Crystal record: La2FeHgO6 (R3)

This crystal was derived from La2FeZnO6 (R-3) by replacing Zn by Hg, then rearranging the Hg and La atoms into a pattern of space group R3.

Structure relaxed by r2SCAN in the program VASP. Relaxed separately: PBEsol (GPAW) and the machine-learned potential PET-OMat-S.

Computing times, on virtual CPUs of a shared Intel Xeon server
Method | k-points | One run
r2SCAN (VASP) | 6×6×6 | not given
r2SCAN (GPAW) | 6×6×6 | 4.2 h on 8 CPUs
PBEsol (GPAW) | 6×6×6 | 67 min on 8 CPUs
PET-OMat-S | n/a | under 1 s on 1 CPU
One run is the wall time to compute the 20-atom cell from scratch, at fixed geometry with those k-points, plus any analysis of its bands, orbitals and charges, which differs between methods.

A machine-learned potential finds that this structure, once disturbed, distorts and gains at least 13 meV per atom. r2SCAN often misses the gap of magnetic compounds like this one. The density of states is a broadened average over interpolated bands, and can be 20% or more from the value at the Fermi level itself. The spins were started parallel, and another order may lie lower.

Trigonal, R3 (No. 146, hexagonal axes), with a = 5.870 Å, c = 26.891 Å
O 9b (0.3926, 0.3127, 0.0448), 9b (0.2320, 0.2943, 0.2081), 9b (0.4250, 0.0704, 0.1278), 9b (0.3063, 0.0604, 0.2848)
Fe 3a (0, 0, 0.7525), 3a (0, 0, 0.2483)
Hg 3a (0, 0, 0.0058), 3a (0, 0, 0.3635)
La 3a (0, 0, 0.4922), 3a (0, 0, 0.8790), 3a (0, 0, 0.6336), 3a (0, 0, 0.1287)

At 0 K, PET-OMat-S finds it unstable, with imaginary vibration at the zone centre (down to 27i cm⁻¹). In r2SCAN another ordering, of space group R-3, lies 39 meV/atom lower.

Property | r2SCAN | PBEsol | PET-OMat-S
Formation energy (eV/atom) | −2.304 | −2.114 | n/a
Spin moment per atom (μB) | 0.20 | 0.20 | n/a
Volume per atom (Å³) | 13.37 | 13.20 | 14.26
Density of states within 0.4 eV of E_F (states/eV per atom) | 0.19 | 0.38 | n/a

It has no band gap in r2SCAN, and the states at the Fermi level are mainly Fe d. In GPAW, r2SCAN converged to another spin state. PBEsol+DMFT in the program w2dynamics has no result, as its self-consistent loop didn't settle.